MgSnTe (F-43m)

MgSnTe was modelled from MgPtTe (F-43m) by replacing Pt by Sn.

PBEsol: plane-wave DFT (our DFT code), gave the structure
PET-MAD-S 1.6: machine-learned potential, relaxed for itself

Computing times, on virtual CPUs of a shared AMD EPYC server
Method | k-points | One run
PBEsol (our DFT code) | 10×10×10 | 22 s on 1 CPU
r2SCAN (our DFT code) | 10×10×10 | 34 s on 1 CPU
v2-sregTM (VASP) | 10×10×10 | not given
HSE06 (our DFT code) | 8×8×8 | 30 s on 4 CPUs
PET-MAD-S 1.6 | n/a | under 1 s on 1 CPU
One run is the wall time to compute the 3-atom cell from scratch, at fixed geometry with those k-points, plus any analysis of its bands, orbitals and charges, which differs between methods.

A machine-learned potential finds that this structure, once disturbed, distorts and gains at least 387 meV per atom. The plasma energy is the unscreened one, from the bands' slopes on the Fermi surface, which was sampled on a fine grid of its own, and not on the k-mesh. It is not the plasmon's energy, which is shifted by transitions between bands. Among metals that have been measured, Drude fits to optical data mostly come within 10% of such values for simple and noble metals. They are up to about 40% lower for transition metals and their compounds, and lower still for strongly correlated ones. The product ρλ of resistivity and mean free path follows from the Fermi surface alone, which was sampled on a fine grid of its own, and not on the k-mesh. It assumes one mean free path λ for all electrons, and gives neither ρ nor λ by itself. The smaller it is, the less resistivity a thin film's or wire's surfaces add. As a guide to real films it is rough: among metals that have been measured, fits to resistivity against thickness match it for some, and are larger for most, at times tenfold.

The crystal is cubic (F-43m). Its primitive cell in fractional coordinates:
a, b, c = 5.109, 5.109, 5.109 Å; α, β, γ = 60°, 60°, 60°
Mg 0 0 0
Te 0.5 0.5 0.5
Sn 0.75 0.75 0.75

At 0 K, PBEsol finds it unstable, with imaginary vibration at the zone centre (down to 60i cm⁻¹). In PBEsol it is unstable against its elements.

Method | Formation energy (eV/atom) | Volume per atom (Å³) | Drude plasma energy (mean over directions), in eV | Resistivity times mean free path, ρλ (mean over directions), in 10⁻¹⁶ Ω m²
PBEsol | 0.068 | 31.44 | 3.25 | 26.6
PET-MAD-S 1.6 | 0.178 | 31.79 | n/a | n/a

It has no band gap in PBEsol, and the states at the Fermi level are mainly Sn p and Te p. It has none in HSE06 either.